Crystal record: HfNb2MoN4 (Cm)

The starting structure is that of NbN (P6_3/mmc), with 1/4 of the Nb replaced by Hf and 1/4 of the Nb replaced by Mo in one ordered arrangement.

VASP relaxed the cell in PBE, with PBE PAW potentials (N, Nb_sv, Mo_sv, Hf_pv), a 520 eV cutoff, Gaussian smearing of 0.1 eV. That geometry also served for LAK (VASP). A copy was also relaxed with the machine-learned potential PET-MAD-S 1.6.

Computing times, on virtual CPUs of a shared server
Method | k-points | One run
PBE (VASP) | 12×12×12 | 2.9 min on 8 CPUs
LAK (VASP) | 12×12×12 | 4.5 min on 12 CPUs
PET-MAD-S 1.6 | n/a | under 1 s on 1 CPU
One run is the wall time to compute the 8-atom cell from scratch, at fixed geometry with those k-points, plus any analysis of its bands, orbitals and charges, which differs between methods.

The density of states is a broadened average over interpolated bands, and can be 20% or more from the value at the Fermi level itself. The k-mesh alone can make changes of about 3% in the density of states, so its trend here is hardly resolved.

data_HfNb2MoN4
_symmetry_space_group_name_H-M 'Cm'
_symmetry_Int_Tables_number 8
_cell_length_a 12.301
_cell_length_b 2.989
_cell_length_c 5.168
_cell_angle_alpha 90
_cell_angle_beta 114.84
_cell_angle_gamma 90
loop_
_atom_site_label
_atom_site_fract_x
_atom_site_fract_y
_atom_site_fract_z
N1 0.2557 0 0.251
N2 0.9954 0 0.9981
N3 0.7539 0 0.7585
N4 0.4953 0 0.4948
Nb1 0.3757 0 0.7078
Nb2 0.1245 0 0.7881
Mo1 0.8744 0 0.2094
Hf1 0.6252 0 0.2924

Method | Formation energy (eV/atom) | Volume per atom (Å³) | Bulk modulus (GPa) | Density of states at E_F (states/eV per atom)
PBE | −1.041 | 10.78 | n/a | 0.33
PET-MAD-S 1.6 | −1.230 | 10.67 | 237 | n/a
LAK | n/a | n/a | n/a | 0.25

It has no band gap in PBE, and the states at the Fermi level are mainly Nb d and Mo d.

At 0 K, PET-MAD-S 1.6 finds no imaginary vibration in a supercell of 32 atoms.